Relaxed structures: Y2O3

The crystal structure of Y2O3 at 2 GPa was changed from R-3c to C2/m, R3m or R-3. The composition was held, and the atoms and the lattice relaxed at 2 GPa within each structure's symmetry.

Y2O3 (C2/m), at 2 GPa, relaxed in PBEsol (VASP):
{"group": "C2/m", "cell": {"a": 6.281, "b": 3.627, "c": 5.739, "beta": 90.01}, "sites": [["O", "2c", 0, 0, 0.5], ["O", "4i", 0.1667, 0.5, 0.8531], ["Y", "4i", 0.1667, 0.5, 0.252]]}

Y2O3 (R3m), at 2 GPa, relaxed in PBEsol (VASP):
{"group": "R3m", "cell": {"a": 3.657, "c": 19.007}, "sites": [["O", "3a", 0, 0, 0.0426], ["O", "3a", 0, 0, 0.5772], ["O", "3a", 0, 0, 0.809], ["Y", "3a", 0, 0, 0.1829], ["Y", "3a", 0, 0, 0.6914]]}

Y2O3 (R-3), at 2 GPa, relaxed in PBEsol (VASP):
{"group": "R-3", "cell": {"a": 5.777, "c": 15.471}, "sites": [["O", "18f", 0.0199, 0.7172, 0.5961], ["Y", "3a", 0, 0, 0], ["Y", "3b", 0, 0, 0.5], ["Y", "6c", 0, 0, 0.2954]]}
